Relaxed structures: GaAlN2

Films of GaAlN2 were cut with (010) or (100) faces. Each has the bulk's composition, and bare surfaces. Indices refer to the conventional cell of the ordered crystal (Pna21). On the hexagonal axes of the simpler crystal in which Al and Ga aren't told apart, (010) is of the type {11-20} and (100) is of the type {10-10}. The in-plane lattice was held at the bulk's, and all atoms relaxed.

GaAlN2 (Pna21), relaxed in HSE06 (VASP):
{"group": "Pna2_1", "cell": {"a": 5.443, "b": 6.281, "c": 5.085}, "sites": [["Al", "4a", 0.0821, 0.1251, 0.002], ["Ga", "4a", 0.0848, 0.6248, 0.0017], ["N", "4a", 0.0782, 0.1196, 0.6298], ["N", "4a", 0.0884, 0.6305, 0.6165]]}

The (010) surface of GaAlN2 (Pna21), 9.4 Å film, relaxed in HSE06 (VASP):
24
Lattice="5.0847 0 0 0 5.443 0 0 0 20.9218" pbc="T T F"
N 4.445 0.473 6.507
N 1.845 2.295 6.573
Ga 2.637 0.636 6.734
Al 0.086 2.097 6.741
N 4.406 3.148 8.056
Al 2.513 3.183 8.054
N 1.928 4.965 8.131
Ga 5.061 4.964 8.05
N 1.944 2.252 9.635
N 4.414 0.417 9.702
Al 2.52 0.451 9.692
Ga 5.066 2.253 9.695
Ga 2.524 3.19 11.227
N 1.872 5.026 11.22
Al 5.062 4.992 11.23
N 4.486 3.191 11.286
N 4.471 0.478 12.791
Ga 2.519 0.479 12.871
N 1.864 2.295 12.865
Al 5.055 2.26 12.868
Al 2.628 3.346 14.181
Ga 0.094 4.807 14.188
N 4.387 3.148 14.348
N 1.902 4.97 14.415

The (010) surface of GaAlN2 (Pna21), 9.4 Å film, relaxed in PBEsol (Quantum ESPRESSO):
24
Lattice="5.0995 0 0 0 5.4516 0 0 0 20.9218" pbc="T T F"
N 4.46 0.463 6.492
N 1.855 2.302 6.556
Ga 2.646 0.637 6.729
Al 0.085 2.1 6.729
Al 2.52 3.187 8.049
Ga 5.076 4.975 8.048
N 4.418 3.155 8.054
N 1.929 4.972 8.128
N 1.947 2.258 9.635
N 4.426 0.42 9.699
Al 2.527 0.453 9.69
Ga 5.082 2.258 9.692
Ga 2.532 3.194 11.23
N 1.876 5.032 11.222
Al 5.077 4.998 11.232
N 4.496 3.194 11.287
N 4.479 0.479 12.794
Ga 2.526 0.477 12.874
N 1.869 2.296 12.867
Al 5.069 2.265 12.873
Al 2.635 3.351 14.193
Ga 0.097 4.815 14.192
N 4.405 3.15 14.366
N 1.91 4.989 14.43

The (100) surface of GaAlN2 (Pna21), 8.2 Å film, relaxed in HSE06 (VASP):
24
Lattice="6.2808 0 0 0 5.0847 0 0 0 19.4071" pbc="T T F"
N 0.75 4.397 6.587
N 3.956 4.459 6.553
Al 0.78 2.656 6.822
Ga 3.932 2.67 6.797
Ga 2.347 5.041 7.325
Al 5.501 5.043 7.334
N 5.525 1.845 7.385
N 2.327 1.908 7.455
N 5.464 4.477 9.223
Al 2.36 2.521 9.316
Ga 5.492 2.526 9.314
N 2.386 4.404 9.279
N 3.895 1.862 10.128
Ga 0.789 5.068 10.093
Al 3.921 5.063 10.091
N 0.817 1.935 10.185
N 0.756 4.387 12.022
N 3.954 4.451 11.952
Al 0.78 2.501 12.073
Ga 3.934 2.499 12.082
Ga 2.348 0.128 12.61
Al 5.501 0.114 12.585
N 5.531 1.855 12.82
N 2.325 1.917 12.854

The (100) surface of GaAlN2 (Pna21), 8.2 Å film, relaxed in PBEsol (Quantum ESPRESSO):
24
Lattice="6.2894 0 0 0 5.0995 0 0 0 19.4071" pbc="T T F"
N 3.96 4.475 6.541
N 0.753 4.415 6.567
Al 0.782 2.663 6.806
Ga 3.937 2.68 6.795
Ga 2.349 5.054 7.326
Al 5.51 5.056 7.333
N 5.531 1.847 7.384
N 2.331 1.907 7.453
N 5.474 4.489 9.22
Al 2.362 2.529 9.311
Ga 5.5 2.536 9.308
N 2.387 4.419 9.275
N 3.903 1.869 10.132
Ga 0.789 5.085 10.099
Al 3.927 5.079 10.096
N 0.816 1.94 10.187
N 0.758 4.397 12.023
N 3.959 4.457 11.954
Al 0.779 2.506 12.074
Ga 3.941 2.504 12.081
Ga 2.353 0.13 12.612
Al 5.507 0.114 12.601
N 5.536 1.866 12.84
N 2.33 1.925 12.866

The (100) surface of GaAlN2 (Pna21), 8.2 Å film, relaxed in r2SCAN (VASP):
24
Lattice="6.2859 0 0 0 5.0944 0 0 0 19.4071" pbc="T T F"
N 3.961 4.472 6.548
N 0.748 4.403 6.581
Al 0.78 2.657 6.808
Ga 3.933 2.674 6.784
Ga 2.346 5.049 7.328
Al 5.507 5.053 7.332
N 5.532 1.844 7.381
N 2.324 1.912 7.457
N 5.466 4.491 9.219
Al 2.362 2.529 9.312
Ga 5.497 2.534 9.307
N 2.39 4.412 9.281
N 3.895 1.865 10.126
Ga 0.789 5.081 10.1
Al 3.924 5.076 10.095
N 0.82 1.944 10.189
N 3.962 4.459 11.95
N 0.754 4.391 12.026
Al 0.779 2.506 12.075
Ga 3.939 2.502 12.08
Ga 2.353 0.127 12.623
Al 5.505 0.11 12.6
N 5.538 1.855 12.826
N 2.325 1.925 12.86
